Crystal record: Sc3ZnS (Cmcm)

Sc3ZnS was modelled from Sc3ZnO (Cmcm) by replacing O by S.

How was it computed?
We optimised the atoms and lattice with plane-wave r2SCAN, keeping the symmetry. For comparison we relaxed it with the hybrid HSE06, PBEsol and the machine-learned potential MACE-MPA-0.

Computing times, on virtual CPUs of a shared Intel Xeon server
Method | k-points | One run
r2SCAN | 10×10×4 | 2 min on 2 CPUs
PBEsol | 10×10×4 | 2.3 min on 1 CPU
r2SCAN (second run) | 10×10×4 | 87 s on 1 CPU
HSE06 | 10×10×4 | 78 s on 12 CPUs
MACE-MPA-0 | n/a | under 1 s on 1 CPU
One run is the wall time to compute the 10-atom cell from scratch, at fixed geometry with those k-points, plus any analysis of its bands, orbitals and charges, which differs between methods.

The formation energy's elemental references include the S8 molecule. HSE06 tends to make a metal's bands too wide and its moments too large, so a GGA is often nearer to measurement. The density of states is a broadened average over interpolated bands, and can be 20% or more from the value at the Fermi level itself.

Where are the atoms?
The crystal is orthorhombic (Cmcm). Its primitive cell in extended XYZ format, in Å:
10
Lattice="1.813 -5.8465 0 1.813 5.8465 0 0 0 9.4501" pbc="T T T"
S 0 0 0
S 0 0 4.725
Sc 1.813 -5.074 2.363
Sc 1.813 5.074 7.088
Sc 1.813 -1.658 0.585
Sc 1.813 1.658 8.865
Sc 1.813 1.658 5.31
Sc 1.813 -1.658 4.14
Zn 1.813 2.919 2.363
Zn 1.813 -2.919 7.088

What is known of its stability?
At 0 K, PBEsol finds no imaginary vibration at the zone centre.

What does the calculation predict?
Property | r2SCAN | HSE06 | PBEsol | MACE-MPA-0
Formation energy (eV/atom) | −1.041 | −1.005 | −0.975 | −0.905
Volume per atom (Å³) | 20.03 | 20.10 | 19.37 | 20.35
Bulk modulus (GPa) | n/a | n/a | n/a | 74
Density of states at E_F (states/eV per atom) | 0.50 | 0.32 | 0.57 | n/a
Highest phonon at Γ (cm⁻¹) | n/a | n/a | 417 | 350

It has no band gap in r2SCAN, and the states at the Fermi level are mainly Sc d. It has none in HSE06 either.